Relaxed structures: Mg4CuO5

In Mg4CuO5, one Cu atom in 5 was replaced by Li or Bi. All runs used one cell of 50 atoms, in which the atoms and the lattice relaxed.

Mg4CuO5 (I4/mmm), spin-polarized, relaxed in r2SCAN+D3(BJ):
{"group": "I4/mmm", "cell": {"a": 2.969, "c": 20.782}, "sites": [["Cu", "2a", 0, 0, 0], ["Mg", "4e", 0, 0, 0.1999], ["Mg", "4e", 0, 0, 0.4018], ["O", "2b", 0, 0, 0.5], ["O", "4e", 0, 0, 0.0998], ["O", "4e", 0, 0, 0.3004]]}

Li substituting for Cu in Mg4CuO5 (I4/mmm), 1 in 5, spin-polarized, relaxed in r2SCAN:
{"group": "I4/m", "cell": {"a": 6.659, "c": 20.834}, "sites": [["Cu", "8h", 0.1015, 0.3005, 0.5], ["Li", "2a", 0, 0, 0], ["Mg", "4e", 0, 0, 0.1993], ["Mg", "4e", 0, 0, 0.4021], ["Mg", "16i", 0.0989, 0.296, 0.0977], ["Mg", "16i", 0.0999, 0.3003, 0.3002], ["O", "2b", 0, 0, 0.5], ["O", "4e", 0, 0, 0.1007], ["O", "4e", 0, 0, 0.3008], ["O", "8h", 0.1137, 0.3066, 0], ["O", "16i", 0.0997, 0.3006, 0.4014], ["O", "16i", 0.1006, 0.3008, 0.1996]]}

Li substituting for Cu in Mg4CuO5 (I4/mmm), 1 in 5, spin-polarized, relaxed in PBEsol (doubtful):
{"group": "I4/m", "cell": {"a": 6.645, "c": 20.971}, "sites": [["Cu", "8h", 0.1033, 0.3017, 0.5], ["Li", "2a", 0, 0, 0], ["Mg", "4e", 0, 0, 0.1992], ["Mg", "4e", 0, 0, 0.4021], ["Mg", "16i", 0.0989, 0.2966, 0.0979], ["Mg", "16i", 0.1, 0.3002, 0.3001], ["O", "2b", 0, 0, 0.5], ["O", "4e", 0, 0, 0.1007], ["O", "4e", 0, 0, 0.3007], ["O", "8h", 0.1099, 0.3068, 0], ["O", "16i", 0.1001, 0.3004, 0.401], ["O", "16i", 0.1006, 0.3008, 0.1996]]}

Li substituting for Cu in Mg4CuO5 (I4/mmm), 1 in 5, spin-polarized, relaxed in r2SCAN+D3(BJ):
{"group": "I4/m", "cell": {"a": 6.624, "c": 20.742}, "sites": [["Cu", "8h", 0.1016, 0.301, 0.5], ["Li", "2a", 0, 0, 0], ["Mg", "4e", 0, 0, 0.1994], ["Mg", "4e", 0, 0, 0.402], ["Mg", "16i", 0.0989, 0.2959, 0.0978], ["Mg", "16i", 0.0999, 0.3003, 0.3002], ["O", "2b", 0, 0, 0.5], ["O", "4e", 0, 0, 0.1007], ["O", "4e", 0, 0, 0.3008], ["O", "8h", 0.1129, 0.3059, 0], ["O", "16i", 0.0995, 0.3006, 0.4013], ["O", "16i", 0.1006, 0.3008, 0.1996]]}

Bi substituting for Cu in Mg4CuO5 (I4/mmm), 1 in 5, spin-polarized, relaxed in r2SCAN:
{"group": "I4/m", "cell": {"a": 6.678, "c": 21.802}, "sites": [["Bi", "2a", 0, 0, 0], ["Cu", "8h", 0.0989, 0.2907, 0.5], ["Mg", "4e", 0, 0, 0.2024], ["Mg", "4e", 0, 0, 0.3986], ["Mg", "16i", 0.1008, 0.2991, 0.298], ["Mg", "16i", 0.1037, 0.3094, 0.1052], ["O", "2b", 0, 0, 0.5], ["O", "4e", 0, 0, 0.1059], ["O", "4e", 0, 0, 0.2985], ["O", "8h", 0.1153, 0.3202, 0], ["O", "16i", 0.0997, 0.3001, 0.2018], ["O", "16i", 0.1037, 0.3006, 0.3938]]}

Bi substituting for Cu in Mg4CuO5 (I4/mmm), 1 in 5, spin-polarized, relaxed in PBEsol (doubtful):
{"group": "I4/m", "cell": {"a": 6.682, "c": 21.756}, "sites": [["Bi", "2a", 0, 0, 0], ["Cu", "8h", 0.0994, 0.2907, 0.5], ["Mg", "4e", 0, 0, 0.2022], ["Mg", "4e", 0, 0, 0.3994], ["Mg", "16i", 0.1008, 0.2991, 0.2982], ["Mg", "16i", 0.1035, 0.3096, 0.1042], ["O", "2b", 0, 0, 0.5], ["O", "4e", 0, 0, 0.1054], ["O", "4e", 0, 0, 0.2987], ["O", "8h", 0.1106, 0.3199, 0], ["O", "16i", 0.0996, 0.3001, 0.2015], ["O", "16i", 0.1038, 0.3003, 0.3945]]}

Bi substituting for Cu in Mg4CuO5 (I4/mmm), 1 in 5, spin-polarized, relaxed in r2SCAN+D3(BJ):
{"group": "I4/m", "cell": {"a": 6.652, "c": 21.643}, "sites": [["Bi", "2a", 0, 0, 0], ["Cu", "8h", 0.0994, 0.291, 0.5], ["Mg", "4e", 0, 0, 0.2024], ["Mg", "4e", 0, 0, 0.3989], ["Mg", "16i", 0.1008, 0.2992, 0.2981], ["Mg", "16i", 0.1036, 0.3094, 0.1049], ["O", "2b", 0, 0, 0.5], ["O", "4e", 0, 0, 0.1061], ["O", "4e", 0, 0, 0.2987], ["O", "8h", 0.1146, 0.3205, 0], ["O", "16i", 0.0997, 0.3002, 0.2017], ["O", "16i", 0.1039, 0.3006, 0.3941]]}
